Relaxed structures: Cr2TiZr2N5

One point defect at a time was put into Cr2TiZr2N5: Cr vacancy (site 1 of 2); Zr vacancy (site 1 of 2). The perfect cell has 40 atoms. Its lattice was held, and the atoms relaxed.

Cr2TiZr2N5 (R3m), spin-polarized, not the ground state, relaxed in PBEsol:
{"group": "R3m", "cell": {"a": 3.096, "c": 35.742}, "sites": [["Cr", "3a", 0, 0, 0.101], ["Cr", "3a", 0, 0, 0.9013], ["N", "3a", 0, 0, 0.2043], ["N", "3a", 0, 0, 0.4046], ["N", "3a", 0, 0, 0.5975], ["N", "3a", 0, 0, 0.7975], ["N", "3a", 0, 0, 0.9963], ["Ti", "3a", 0, 0, 0.2959], ["Zr", "3a", 0, 0, 0.5007], ["Zr", "3a", 0, 0, 0.701]]}

A neutral Cr vacancy (site 1 of 2) in Cr2TiZr2N5 (R3m), 40-atom cell, spin-polarized, not the ground state, relaxed in PBEsol:
{"group": "R3m", "cell": {"a": 6.193, "c": 35.742}, "sites": [["Cr", "3a", 0, 0, 0.1001], ["Cr", "9b", 0.1671, 0.3342, 0.2351], ["Cr", "9b", 0.1673, 0.3347, 0.4332], ["N", "3a", 0, 0, 0.205], ["N", "3a", 0, 0, 0.405], ["N", "3a", 0, 0, 0.5976], ["N", "3a", 0, 0, 0.7988], ["N", "3a", 0, 0, 0.9958], ["N", "9b", 0.0009, 0.5004, 0.4046], ["N", "9b", 0.0078, 0.5039, 0.798], ["N", "9b", 0.0154, 0.5077, 0.2027], ["N", "9b", 0.1675, 0.335, 0.3301], ["N", "9b", 0.1722, 0.3445, 0.932], ["Ti", "3a", 0, 0, 0.296], ["Ti", "9b", 0.1712, 0.3424, 0.6264], ["Zr", "3a", 0, 0, 0.4984], ["Zr", "3a", 0, 0, 0.701], ["Zr", "9b", 0.0045, 0.5023, 0.5036], ["Zr", "9b", 0.1669, 0.3337, 0.0348]]}

A neutral Zr vacancy (site 1 of 2) in Cr2TiZr2N5 (R3m), 40-atom cell, spin-polarized, not the ground state, relaxed in PBEsol:
{"group": "R3m", "cell": {"a": 6.193, "c": 35.742}, "sites": [["Cr", "3a", 0, 0, 0.4029], ["Cr", "3a", 0, 0, 0.5996], ["Cr", "9b", 0.0059, 0.5029, 0.6022], ["Cr", "9b", 0.1699, 0.3399, 0.7331], ["N", "3a", 0, 0, 0.0976], ["N", "3a", 0, 0, 0.2978], ["N", "3a", 0, 0, 0.4964], ["N", "3a", 0, 0, 0.7043], ["N", "3a", 0, 0, 0.9046], ["N", "9b", 0.0004, 0.5002, 0.4964], ["N", "9b", 0.0023, 0.5011, 0.9037], ["N", "9b", 0.0094, 0.5047, 0.2969], ["N", "9b", 0.1676, 0.3352, 0.4316], ["N", "9b", 0.1709, 0.3418, 0.0384], ["Ti", "3a", 0, 0, 0.7951], ["Ti", "9b", 0.1672, 0.3345, 0.1287], ["Zr", "3a", 0, 0, 0.201], ["Zr", "9b", 0.0001, 0.5001, 0.0011], ["Zr", "9b", 0.0005, 0.5003, 0.2012]]}

A neutral Zr vacancy (site 1 of 2) in Cr2TiZr2N5 (R3m), 40-atom cell, spin-polarized, not the ground state, relaxed in r2SCAN:
{"group": "R3m", "cell": {"a": 6.21, "c": 36.857}, "sites": [["Cr", "3a", 0, 0, 0.3994], ["Cr", "3a", 0, 0, 0.5986], ["Cr", "9b", 0.0061, 0.5031, 0.601], ["Cr", "9b", 0.1697, 0.3394, 0.7305], ["N", "3a", 0, 0, 0.0963], ["N", "3a", 0, 0, 0.2965], ["N", "3a", 0, 0, 0.5037], ["N", "3a", 0, 0, 0.7018], ["N", "3a", 0, 0, 0.9019], ["N", "9b", 0.0005, 0.5002, 0.5036], ["N", "9b", 0.0031, 0.5015, 0.9007], ["N", "9b", 0.0115, 0.5058, 0.2954], ["N", "9b", 0.1679, 0.3357, 0.4309], ["N", "9b", 0.1723, 0.3447, 0.0362], ["Ti", "3a", 0, 0, 0.2029], ["Ti", "9b", 0.0009, 0.5004, 0.2023], ["Zr", "3a", 0, 0, 0.8], ["Zr", "9b", 0.1667, 0.3335, 0.3324], ["Zr", "9b", 0.1668, 0.3336, 0.1335]]}
